Relaxed structures: WSe2

Shear strain was applied to WSe2 between [11-20] and [0001]. The strain is the decrease of the right angle between them, in hundredths of a radian. Only the atoms relaxed in the strained cells.

WSe2 (P63/mmc), +1.8% shear strain between [11-20] and [0001], relaxed in r2SCAN+D3(BJ) (VASP):
{"group": "C2/c", "cell": {"a": 3.299, "b": 5.714, "c": 13.075, "beta": 91.03}, "sites": [["Se", "8f", 0.0086, 0.3341, 0.3774], ["W", "4e", 0, 0.3326, 0.75]]}

WSe2 (P63/mmc), +1.8% shear strain between [11-20] and [0001], relaxed in rev-vdW-DF2 (Quantum ESPRESSO):
{"group": "C2/c", "cell": {"a": 3.302, "b": 5.719, "c": 13.11, "beta": 91.03}, "sites": [["Se", "8f", 0.0087, 0.3338, 0.3785], ["W", "4e", 0, 0.3328, 0.75]]}

WSe2 (P63/mmc), +1.8% shear strain between [11-20] and [0001], relaxed in LDA (GPAW):
{"group": "C2/c", "cell": {"a": 3.248, "b": 5.626, "c": 12.806, "beta": 91.03}, "sites": [["Se", "8f", 0.0087, 0.3341, 0.3801], ["W", "4e", 0, 0.3326, 0.75]]}

WSe2 (P63/mmc), +3.6% shear strain between [11-20] and [0001], relaxed in r2SCAN+D3(BJ) (VASP):
{"group": "C2/c", "cell": {"a": 3.3, "b": 5.714, "c": 13.076, "beta": 92.06}, "sites": [["Se", "8f", 0.0173, 0.3369, 0.3774], ["W", "4e", 0, 0.3298, 0.75]]}

WSe2 (P63/mmc), +3.6% shear strain between [11-20] and [0001], relaxed in rev-vdW-DF2 (Quantum ESPRESSO):
{"group": "C2/c", "cell": {"a": 3.302, "b": 5.719, "c": 13.112, "beta": 92.06}, "sites": [["Se", "8f", 0.0175, 0.3368, 0.3785], ["W", "4e", 0, 0.3299, 0.75]]}

WSe2 (P63/mmc), +3.6% shear strain between [11-20] and [0001], relaxed in LDA (GPAW):
{"group": "C2/c", "cell": {"a": 3.248, "b": 5.626, "c": 12.808, "beta": 92.06}, "sites": [["Se", "8f", 0.0175, 0.3364, 0.3801], ["W", "4e", 0, 0.3303, 0.75]]}

WSe2 (P63/mmc), +5.4% shear strain between [11-20] and [0001], relaxed in r2SCAN+D3(BJ) (VASP):
{"group": "C2/c", "cell": {"a": 3.3, "b": 5.714, "c": 13.079, "beta": 93.09}, "sites": [["Se", "8f", 0.0261, 0.3409, 0.3774], ["W", "4e", 0, 0.3258, 0.75]]}

WSe2 (P63/mmc), +5.4% shear strain between [11-20] and [0001], relaxed in rev-vdW-DF2 (Quantum ESPRESSO):
{"group": "C2/c", "cell": {"a": 3.303, "b": 5.719, "c": 13.114, "beta": 93.09}, "sites": [["Se", "8f", 0.0264, 0.3409, 0.3785], ["W", "4e", 0, 0.3258, 0.75]]}

WSe2 (P63/mmc), +5.4% shear strain between [11-20] and [0001], relaxed in LDA (GPAW):
{"group": "C2/c", "cell": {"a": 3.249, "b": 5.626, "c": 12.81, "beta": 93.09}, "sites": [["Se", "8f", 0.0263, 0.3402, 0.3801], ["W", "4e", 0, 0.3265, 0.75]]}
